InGa4P3As2 (R3m)

The starting structure is that of GaP (F-43m), with 2/5 of the P replaced by As and 1/5 of the Ga replaced by In in one ordered arrangement.

Method
Structure relaxed by PBEsol in the program Quantum ESPRESSO. Also run on that structure: AM05 (VASP). Relaxed separately: the machine-learned potential PET-OMAD-S.

Computing times, on virtual CPUs of a shared server
Method | k-points | One run
PBEsol (Quantum ESPRESSO) | 8×8×8 | 6.9 min on 16 CPUs
AM05 (VASP) | 8×8×8 | not given
PET-OMAD-S | n/a | under 1 s on 1 CPU
One run is the wall time to compute the 10-atom cell from scratch, at fixed geometry with those k-points, plus any analysis of its bands, orbitals and charges, which differs between methods.

The formation energy's elemental references include orthorhombic P.

Structure
The crystal is trigonal (R3m). Its primitive cell in JSON:
{"lattice_angstrom": [[1.9839, 3.4362, 0.0], [-1.9839, 3.4362, 0.0], [0.0, -2.2908, 16.2346]], "species": ["P", "P", "P", "Ga", "Ga", "Ga", "Ga", "As", "As", "In"], "fractional": [[0.5508, 0.5508, 0.6524], [0.1542, 0.1542, 0.4626], [0.3484, 0.3484, 0.0452], [0.0, 0.0, 0.0], [0.5992, 0.5992, 0.7975], [0.2024, 0.2024, 0.6072], [0.3968, 0.3968, 0.1904], [0.9497, 0.9497, 0.8491], [0.7474, 0.7474, 0.2421], [0.8012, 0.8012, 0.4035]]}

Properties
Property | PBEsol | PET-OMAD-S | AM05
Band gap (eV) | 0.74 | n/a | 0.82
Formation energy (eV/atom) | −0.314 | −0.312 | n/a
Volume per atom (Å³) | 22.13 | 22.18 | n/a
Bulk modulus (GPa) | n/a | 69 | n/a

In PBEsol the gap is direct; the valence edge is mainly P p and As p; the conduction edge is mainly Ga s and P s. mBJ in the program VASP has no result, as it failed a test of convergence.

Stability
At 0 K, PET-OMAD-S finds no imaginary vibration in a supercell of 40 atoms.